Sc5Al3C (P63/mcm)

Sc5Al3C was derived from Zr5Al3C (P63/mcm) by replacing Zr by Sc.

How was it computed?
VASP relaxed the cell in r2SCAN, with PBE PAW potentials (C, Al, Sc_sv), a 520 eV cutoff, Gaussian smearing of 0.1 eV. That geometry also served for BEEF-vdW (VASP). A copy was also relaxed with PBEsol (VASP) and the machine-learned potential PET-OMAD-S.

Computing times, on virtual CPUs of a shared Intel Xeon server
Method | k-points | One run
r2SCAN (VASP) | 4×4×6 | not given
r2SCAN (GPAW) | 4×4×6 | 33 min on 8 CPUs
PBEsol (VASP) | 4×4×6 | not given
BEEF-vdW (VASP) | 4×4×6 | not given
PET-OMAD-S | n/a | under 1 s on 1 CPU
One run is the wall time to compute the 18-atom cell from scratch, at fixed geometry with those k-points, plus any analysis of its bands, orbitals and charges, which differs between methods.

A machine-learned potential finds that this structure, once disturbed, distorts and gains at least 10 meV per atom. The formation energy's elemental references include diamond-cubic C. BEEF-vdW is a GGA with nonlocal correlation for dispersion forces, fitted with surface chemistry in mind. The density of states is a broadened average over interpolated bands, and can be 20% or more from the value at the Fermi level itself.

Where are the atoms?
The crystal is hexagonal, P63/mcm (No. 193), with a = 8.332 Å, c = 5.877 Å. Its sites are C 2b (0, 0, 0); Al 6g (0, 0.5799, 1/4); Sc 4d (1/3, 2/3, 0), 6g (0, 0.2115, 1/4).

What is known of its stability?
At 0 K, PET-OMAD-S finds it unstable, with imaginary vibration at the zone centre (down to 90i cm⁻¹).

What does the calculation predict?
Formation energy (eV/atom): r2SCAN gives −0.472, PBEsol gives −0.403, PET-OMAD-S gives −0.396
Volume per atom (Å³): r2SCAN gives 19.63, PBEsol gives 19.06, PET-OMAD-S gives 19.08
Density of states within 0.4 eV of E_F (states/eV per atom): r2SCAN gives 0.68, PBEsol gives 0.85, BEEF-vdW gives 0.82

It has no band gap in r2SCAN, and the states at the Fermi level are mainly Sc d.